Computed properties of Hf2IrPtCu2Al2 (P-4m2)

This crystal was built from Zr2IrPtCu2Al2 (P-4m2) by replacing Zr by Hf.

How was it computed?
Our DFT code relaxed the cell in r2SCAN, with our DFT code's soft PAW datasets, plane waves to 500 eV, Gaussian smearing of 0.1 eV. A copy was also relaxed with PBEsol (our DFT code).

Computing times, on virtual CPUs of a shared AMD EPYC server
Method | k-points | One run
r2SCAN (our DFT code) | 8×8×6 | 1.9 min on 1 CPU
r2SCAN (VASP) | 8×8×6 | not given
PBEsol (our DFT code) | 8×8×6 | 69 s on 1 CPU
TM (VASP) | 8×8×6 | not given
r2SCAN+SOC (our DFT code) | 8×8×6 | 1.9 min on 2 CPUs
HISS (our DFT code) | 7×7×5 | 90 s on 6 CPUs
HSE06 (our DFT code) | 7×7×5 | 70 s on 6 CPUs
One run is the wall time to compute the 8-atom cell from scratch, at fixed geometry with those k-points, plus any analysis of its bands, orbitals and charges, which differs between methods.

The resistivity is only the part that phonons cause in a perfect, ordered crystal, by the Boltzmann equation with harmonic phonons and no thermal expansion. In tests, half of 74 compounds measured 1.1 to 2 times r2SCAN's value, or 1.2 to 2.1 times PBEsol's, in part from their defects. A quarter measured more, carbides often several times as much, and a few about a third less than was computed. Spin-orbit coupling is left out, and can matter with Hf or Ir or Pt: in tests with Ta, W, Re, Ir and Pt, leaving it out put the resistivity 4 to 36% low. With a mean free path under about 3 nm a real metal's resistivity begins to saturate. That is left out, and may be why PBEsol puts titanium's and vanadium's about 25% high. The mean over directions is the inverse of the mean conductivity, and is near a polycrystal's value.

What does the calculation predict?
Formation energy (eV/atom): r2SCAN gives −0.758, PBEsol gives −0.694
Volume per atom (Å³): r2SCAN gives 15.44, PBEsol gives 15.27
Resistivity from phonons at 300 K (mean over directions), in μΩ cm: PBEsol gives 94.9
Bulk modulus (GPa): PBEsol gives 181

It has no band gap in r2SCAN. It has none in HISS or HSE06 either.

What is known of its stability?
At 0 K, PBEsol finds no imaginary vibration in a supercell of 144 atoms.

Where are the atoms?
data_Hf2IrPtCu2Al2
_symmetry_space_group_name_H-M 'P-4m2'
_symmetry_Int_Tables_number 115
_cell_length_a 4.446
_cell_length_b 4.446
_cell_length_c 6.25
_cell_angle_alpha 90
_cell_angle_beta 90
_cell_angle_gamma 90
loop_
_atom_site_label
_atom_site_fract_x
_atom_site_fract_y
_atom_site_fract_z
Al1 0.5 0 0.2459
Cu1 0.5 0.5 0
Cu2 0 0 0.5
Hf1 0 0.5 0.2479
Ir1 0 0 0
Pt1 0.5 0.5 0.5